Relaxed structures: Ni3Au2CuSn2

A uniaxial stress strained Ni3Au2CuSn2 along [100]. Positive strain is tensile. Indices refer to the conventional cell of the ordered crystal (Pm). The atoms and the rest of the lattice relaxed, so that the only stress is the imposed one.

Ni3Au2CuSn2 (Pm), relaxed in r2SCAN:
{"group": "Pm", "cell": {"a": 5.41, "b": 4.434, "c": 5.605, "beta": 117.21}, "sites": [["Au", "1a", 0.1326, 0, 0.8433], ["Au", "1b", 0.3371, 0.5, 0.1718], ["Cu", "1b", 0.8399, 0.5, 0.1312], ["Ni", "1a", 0.1771, 0, 0.3565], ["Ni", "1a", 0.6502, 0, 0.842], ["Ni", "1b", 0.827, 0.5, 0.6521], ["Sn", "1a", 0.6901, 0, 0.3399], ["Sn", "1b", 0.3461, 0.5, 0.6633]]}

Ni3Au2CuSn2 (Pm), -1.2% uniaxial strain along [100], relaxed in r2SCAN:
{"group": "Pm", "cell": {"a": 5.345, "b": 4.46, "c": 5.601, "beta": 116.74}, "sites": [["Au", "1a", 0.1311, 0, 0.8454], ["Au", "1b", 0.3378, 0.5, 0.1705], ["Cu", "1b", 0.8377, 0.5, 0.13], ["Ni", "1a", 0.1823, 0, 0.359], ["Ni", "1a", 0.6464, 0, 0.8423], ["Ni", "1b", 0.8292, 0.5, 0.6501], ["Sn", "1a", 0.6909, 0, 0.3407], ["Sn", "1b", 0.3447, 0.5, 0.6619]]}

Ni3Au2CuSn2 (Pm), -1.2% uniaxial strain along [100], relaxed in PBEsol:
{"group": "Pm", "cell": {"a": 5.334, "b": 4.434, "c": 5.577, "beta": 117.33}, "sites": [["Au", "1a", 0.1395, 0, 0.8412], ["Au", "1b", 0.3337, 0.5, 0.1691], ["Cu", "1b", 0.8365, 0.5, 0.1355], ["Ni", "1a", 0.1726, 0, 0.349], ["Ni", "1a", 0.6559, 0, 0.8444], ["Ni", "1b", 0.8295, 0.5, 0.6573], ["Sn", "1a", 0.6871, 0, 0.3422], ["Sn", "1b", 0.3451, 0.5, 0.6612]]}

Ni3Au2CuSn2 (Pm), +1.2% uniaxial strain along [100], relaxed in r2SCAN:
{"group": "Pm", "cell": {"a": 5.475, "b": 4.412, "c": 5.61, "beta": 117.8}, "sites": [["Au", "1a", 0.1346, 0, 0.84], ["Au", "1b", 0.3345, 0.5, 0.1727], ["Cu", "1b", 0.8416, 0.5, 0.1342], ["Ni", "1a", 0.1715, 0, 0.3531], ["Ni", "1a", 0.6557, 0, 0.8425], ["Ni", "1b", 0.8249, 0.5, 0.6541], ["Sn", "1a", 0.6887, 0, 0.3381], ["Sn", "1b", 0.3486, 0.5, 0.6653]]}

Ni3Au2CuSn2 (Pm), +1.2% uniaxial strain along [100], relaxed in PBEsol:
{"group": "Pm", "cell": {"a": 5.463, "b": 4.387, "c": 5.581, "beta": 118.17}, "sites": [["Au", "1a", 0.1391, 0, 0.8376], ["Au", "1b", 0.3315, 0.5, 0.1715], ["Cu", "1b", 0.8409, 0.5, 0.1384], ["Ni", "1a", 0.1664, 0, 0.347], ["Ni", "1a", 0.661, 0, 0.8437], ["Ni", "1b", 0.8256, 0.5, 0.6583], ["Sn", "1a", 0.6863, 0, 0.3382], ["Sn", "1b", 0.3493, 0.5, 0.6654]]}

Ni3Au2CuSn2 (Pm), +2.4% uniaxial strain along [100], relaxed in r2SCAN:
{"group": "Pm", "cell": {"a": 5.54, "b": 4.386, "c": 5.616, "beta": 118.28}, "sites": [["Au", "1a", 0.135, 0, 0.8372], ["Au", "1b", 0.3329, 0.5, 0.1738], ["Cu", "1b", 0.844, 0.5, 0.1361], ["Ni", "1a", 0.1668, 0, 0.3507], ["Ni", "1a", 0.6598, 0, 0.843], ["Ni", "1b", 0.8224, 0.5, 0.6557], ["Sn", "1a", 0.688, 0, 0.336], ["Sn", "1b", 0.3511, 0.5, 0.6674]]}

Ni3Au2CuSn2 (Pm), +2.4% uniaxial strain along [100], relaxed in PBEsol:
{"group": "Pm", "cell": {"a": 5.528, "b": 4.362, "c": 5.584, "beta": 118.57}, "sites": [["Au", "1a", 0.1386, 0, 0.8354], ["Au", "1b", 0.3302, 0.5, 0.1729], ["Cu", "1b", 0.8434, 0.5, 0.1397], ["Ni", "1a", 0.1628, 0, 0.3455], ["Ni", "1a", 0.664, 0, 0.8437], ["Ni", "1b", 0.8234, 0.5, 0.6591], ["Sn", "1a", 0.6859, 0, 0.3359], ["Sn", "1b", 0.3517, 0.5, 0.6678]]}

Ni3Au2CuSn2 (Pm), +2.4% uniaxial strain along [100], other dimensions held, relaxed in r2SCAN:
{"group": "Pm", "cell": {"a": 5.54, "b": 4.435, "c": 5.633, "beta": 117.77}, "sites": [["Au", "1a", 0.1314, 0, 0.8408], ["Au", "1b", 0.3353, 0.5, 0.1738], ["Cu", "1b", 0.8436, 0.5, 0.1321], ["Ni", "1a", 0.172, 0, 0.3557], ["Ni", "1a", 0.6542, 0, 0.8414], ["Ni", "1b", 0.8238, 0.5, 0.6526], ["Sn", "1a", 0.6897, 0, 0.3368], ["Sn", "1b", 0.3501, 0.5, 0.6669]]}

Ni3Au2CuSn2 (Pm), +2.4% uniaxial strain along [100], other dimensions held, relaxed in PBEsol:
{"group": "Pm", "cell": {"a": 5.528, "b": 4.412, "c": 5.607, "beta": 118.3}, "sites": [["Au", "1a", 0.1375, 0, 0.8373], ["Au", "1b", 0.3311, 0.5, 0.1722], ["Cu", "1b", 0.8427, 0.5, 0.1377], ["Ni", "1a", 0.1655, 0, 0.3476], ["Ni", "1a", 0.6613, 0, 0.8432], ["Ni", "1b", 0.8246, 0.5, 0.6582], ["Sn", "1a", 0.6865, 0, 0.3369], ["Sn", "1b", 0.3509, 0.5, 0.6669]]}
